Relaxed structures: SnSSe

In SnSSe, every Sn atom was replaced by V, Ge or Zr. Each began in the structure of SnSSe, and the atoms and the lattice relaxed within its symmetry.

VSSe (P3m1), spin-polarized, relaxed in PBE+D3(BJ) (GPAW):
{"group": "P3m1", "cell": {"a": 3.22, "c": 11.878}, "sites": [["S", "1a", 0, 0, 0.7589], ["S", "1b", "1/3", "2/3", 0.9909], ["Se", "1b", "1/3", "2/3", 0.5018], ["Se", "1c", "2/3", "1/3", 0.2481], ["V", "1a", 0, 0, 0.1099], ["V", "1c", "2/3", "1/3", 0.6404]]}

GeSSe (P3m1), relaxed in PBE+D3(BJ) (GPAW):
{"group": "P3m1", "cell": {"a": 3.504, "c": 11.669}, "sites": [["Ge", "1a", 0, 0, 0.1154], ["Ge", "1c", "2/3", "1/3", 0.6349], ["S", "1a", 0, 0, 0.7527], ["S", "1b", "1/3", "2/3", 0.9972], ["Se", "1b", "1/3", "2/3", 0.5029], ["Se", "1c", "2/3", "1/3", 0.2469]]}

ZrSSe (P3m1), relaxed in PBE+D3(BJ) (GPAW) (doubtful):
{"group": "P3m1", "cell": {"a": 3.686, "c": 11.885}, "sites": [["S", "1a", 0, 0, 0.7548], ["S", "1b", "1/3", "2/3", 0.9952], ["Se", "1b", "1/3", "2/3", 0.4985], ["Se", "1c", "2/3", "1/3", 0.2514], ["Zr", "1a", 0, 0, 0.113], ["Zr", "1c", "2/3", "1/3", 0.6372]]}

GeSSe (P3m1), held on the lattice of SnSSe, relaxed in PBE+D3(BJ) (GPAW):
{"group": "P3m1", "cell": {"a": 3.747, "c": 11.825}, "sites": [["Ge", "1a", 0, 0, 0.1203], ["Ge", "1c", "2/3", "1/3", 0.63], ["S", "1a", 0, 0, 0.742], ["S", "1b", "1/3", "2/3", 0.0077], ["Se", "1b", "1/3", "2/3", 0.5056], ["Se", "1c", "2/3", "1/3", 0.2444]]}
